Relaxed structures: Sb2SSeI2

Biaxial strain was applied to Sb2SSeI2 in the (001) plane. Positive strain is tensile. Indices refer to the conventional cell of the ordered crystal (Pmn21). The atoms and the rest of the lattice relaxed, so that the only stress is the imposed one.

Sb2SSeI2 (Pmn21), relaxed in PBE+D3(BJ) (VASP):
{"group": "Pmn2_1", "cell": {"a": 4.082, "b": 8.547, "c": 10.248}, "sites": [["I", "2a", 0, 0.2461, 0.1719], ["I", "2a", 0, 0.7277, 0.3294], ["S", "2a", 0, 0.4052, 0.5461], ["Sb", "2a", 0, 0.1292, 0.6288], ["Sb", "2a", 0, 0.6237, 0.8758], ["Se", "2a", 0, 0.9215, 0.9481]]}

Sb2SSeI2 (Pmn21), -1% biaxial strain in the (001) plane, relaxed in PBE+D3(BJ) (VASP):
{"group": "Pmn2_1", "cell": {"a": 4.041, "b": 8.462, "c": 10.347}, "sites": [["I", "2a", 0, 0.2446, 0.1732], ["I", "2a", 0, 0.7269, 0.3283], ["S", "2a", 0, 0.4067, 0.5463], ["Sb", "2a", 0, 0.1272, 0.6278], ["Sb", "2a", 0, 0.6224, 0.8765], ["Se", "2a", 0, 0.9237, 0.9479]]}

Sb2SSeI2 (Pmn21), -2% biaxial strain in the (001) plane, relaxed in PBE+D3(BJ) (VASP):
{"group": "Pmn2_1", "cell": {"a": 4.0, "b": 8.376, "c": 10.465}, "sites": [["I", "2a", 0, 0.2433, 0.175], ["I", "2a", 0, 0.726, 0.3266], ["S", "2a", 0, 0.4083, 0.5463], ["Sb", "2a", 0, 0.1253, 0.6267], ["Sb", "2a", 0, 0.6212, 0.8775], ["Se", "2a", 0, 0.9262, 0.9479]]}

Sb2SSeI2 (Pmn21), -3% biaxial strain in the (001) plane, relaxed in PBE+D3(BJ) (VASP):
{"group": "Pmn2_1", "cell": {"a": 3.96, "b": 8.291, "c": 10.592}, "sites": [["I", "2a", 0, 0.2417, 0.1767], ["I", "2a", 0, 0.725, 0.3248], ["S", "2a", 0, 0.4103, 0.5463], ["Sb", "2a", 0, 0.1237, 0.6256], ["Sb", "2a", 0, 0.6203, 0.8785], ["Se", "2a", 0, 0.9289, 0.9481]]}

Sb2SSeI2 (Pmn21), -3% biaxial strain in the (001) plane, other dimensions held, relaxed in PBE+D3(BJ) (VASP):
{"group": "Pmn2_1", "cell": {"a": 3.96, "b": 8.291, "c": 10.248}, "sites": [["I", "2a", 0, 0.2457, 0.1707], ["I", "2a", 0, 0.7286, 0.3306], ["S", "2a", 0, 0.4084, 0.5505], ["Sb", "2a", 0, 0.1197, 0.6271], ["Sb", "2a", 0, 0.6156, 0.8774], ["Se", "2a", 0, 0.9256, 0.9436]]}
